Relaxed structures: LaIr3Ge2

A uniaxial stress strained LaIr3Ge2 along [1-100]. Positive strain is tensile. Indices refer to the conventional cell of the ordered crystal (P6/mmm). The atoms and the rest of the lattice relaxed, so that the only stress is the imposed one.

LaIr3Ge2 (P6/mmm), relaxed in PBEsol (our DFT code):
{"group": "P6/mmm", "cell": {"a": 5.632, "c": 3.803}, "sites": [["Ge", "2c", "1/3", "2/3", 0], ["Ir", "3g", 0, 0.5, 0.5], ["La", "1a", 0, 0, 0]]}

LaIr3Ge2 (P6/mmm), relaxed in AM05 (VASP):
{"group": "P6/mmm", "cell": {"a": 5.628, "c": 3.805}, "sites": [["Ge", "2c", "1/3", "2/3", 0], ["Ir", "3g", 0, 0.5, 0.5], ["La", "1a", 0, 0, 0]]}

LaIr3Ge2 (P6/mmm), relaxed in PBE (CP2K):
{"group": "P6/mmm", "cell": {"a": 5.714, "c": 3.856}, "sites": [["Ge", "2c", "1/3", "2/3", 0], ["Ir", "3g", 0, 0.5, 0.5], ["La", "1a", 0, 0, 0]]}

LaIr3Ge2 (P6/mmm), -1.5% uniaxial strain along [1-100], relaxed in PBEsol (our DFT code):
{"group": "Cmmm", "cell": {"a": 5.649, "b": 9.609, "c": 3.819}, "sites": [["Ge", "4i", 0, 0.3334, 0], ["Ir", "2c", 0, 0.5, 0.5], ["Ir", "4f", 0.25, 0.25, 0.5], ["La", "2a", 0, 0, 0]]}

LaIr3Ge2 (P6/mmm), -1.5% uniaxial strain along [1-100], relaxed in AM05 (VASP):
{"group": "Cmmm", "cell": {"a": 5.644, "b": 9.602, "c": 3.821}, "sites": [["Ge", "4i", 0, 0.3334, 0], ["Ir", "2c", 0, 0.5, 0.5], ["Ir", "4f", 0.25, 0.25, 0.5], ["La", "2a", 0, 0, 0]]}

LaIr3Ge2 (P6/mmm), -1.5% uniaxial strain along [1-100], relaxed in r2SCAN (our DFT code):
{"group": "Cmmm", "cell": {"a": 5.703, "b": 9.702, "c": 3.808}, "sites": [["Ge", "4i", 0, 0.3335, 0], ["Ir", "2c", 0, 0.5, 0.5], ["Ir", "4f", 0.25, 0.25, 0.5], ["La", "2a", 0, 0, 0]]}

LaIr3Ge2 (P6/mmm), +1.5% uniaxial strain along [1-100], relaxed in PBEsol (our DFT code):
{"group": "Cmmm", "cell": {"a": 5.617, "b": 9.901, "c": 3.787}, "sites": [["Ge", "4i", 0, 0.3333, 0], ["Ir", "2c", 0, 0.5, 0.5], ["Ir", "4f", 0.25, 0.25, 0.5], ["La", "2a", 0, 0, 0]]}

LaIr3Ge2 (P6/mmm), +1.5% uniaxial strain along [1-100], relaxed in AM05 (VASP):
{"group": "Cmmm", "cell": {"a": 5.614, "b": 9.894, "c": 3.789}, "sites": [["Ge", "4i", 0, 0.3333, 0], ["Ir", "2c", 0, 0.5, 0.5], ["Ir", "4f", 0.25, 0.25, 0.5], ["La", "2a", 0, 0, 0]]}

LaIr3Ge2 (P6/mmm), +1.5% uniaxial strain along [1-100], relaxed in r2SCAN (our DFT code):
{"group": "Cmmm", "cell": {"a": 5.672, "b": 9.998, "c": 3.776}, "sites": [["Ge", "4i", 0, 0.3333, 0], ["Ir", "2c", 0, 0.5, 0.5], ["Ir", "4f", 0.25, 0.25, 0.5], ["La", "2a", 0, 0, 0]]}

LaIr3Ge2 (P6/mmm), +3% uniaxial strain along [1-100], relaxed in PBEsol (our DFT code):
{"group": "Cmmm", "cell": {"a": 5.605, "b": 10.048, "c": 3.771}, "sites": [["Ge", "4i", 0, 0.3334, 0], ["Ir", "2c", 0, 0.5, 0.5], ["Ir", "4f", 0.25, 0.25, 0.5], ["La", "2a", 0, 0, 0]]}

LaIr3Ge2 (P6/mmm), +3% uniaxial strain along [1-100], relaxed in AM05 (VASP):
{"group": "Cmmm", "cell": {"a": 5.601, "b": 10.041, "c": 3.774}, "sites": [["Ge", "4i", 0, 0.3333, 0], ["Ir", "2c", 0, 0.5, 0.5], ["Ir", "4f", 0.25, 0.25, 0.5], ["La", "2a", 0, 0, 0]]}

LaIr3Ge2 (P6/mmm), +3% uniaxial strain along [1-100], relaxed in r2SCAN (our DFT code):
{"group": "Cmmm", "cell": {"a": 5.659, "b": 10.146, "c": 3.761}, "sites": [["Ge", "4i", 0, 0.3332, 0], ["Ir", "2c", 0, 0.5, 0.5], ["Ir", "4f", 0.25, 0.25, 0.5], ["La", "2a", 0, 0, 0]]}

LaIr3Ge2 (P6/mmm), +3% uniaxial strain along [1-100], relaxed in PBE (CP2K):
{"group": "Cmmm", "cell": {"a": 5.685, "b": 10.194, "c": 3.826}, "sites": [["Ge", "4i", 0, 0.3333, 0], ["Ir", "2c", 0, 0.5, 0.5], ["Ir", "4f", 0.25, 0.25, 0.5], ["La", "2a", 0, 0, 0]]}

LaIr3Ge2 (P6/mmm), +3% uniaxial strain along [1-100], other dimensions held, relaxed in PBEsol (our DFT code):
{"group": "Cmmm", "cell": {"a": 5.632, "b": 10.048, "c": 3.803}, "sites": [["Ge", "4i", 0, 0.3333, 0], ["Ir", "2c", 0, 0.5, 0.5], ["Ir", "4f", 0.25, 0.25, 0.5], ["La", "2a", 0, 0, 0]]}

LaIr3Ge2 (P6/mmm), +3% uniaxial strain along [1-100], other dimensions held, relaxed in AM05 (VASP):
{"group": "Cmmm", "cell": {"a": 5.628, "b": 10.041, "c": 3.805}, "sites": [["Ge", "4i", 0, 0.3332, 0], ["Ir", "2c", 0, 0.5, 0.5], ["Ir", "4f", 0.25, 0.25, 0.5], ["La", "2a", 0, 0, 0]]}

LaIr3Ge2 (P6/mmm), +3% uniaxial strain along [1-100], other dimensions held, relaxed in r2SCAN (our DFT code):
{"group": "Cmmm", "cell": {"a": 5.687, "b": 10.146, "c": 3.792}, "sites": [["Ge", "4i", 0, 0.3332, 0], ["Ir", "2c", 0, 0.5, 0.5], ["Ir", "4f", 0.25, 0.25, 0.5], ["La", "2a", 0, 0, 0]]}
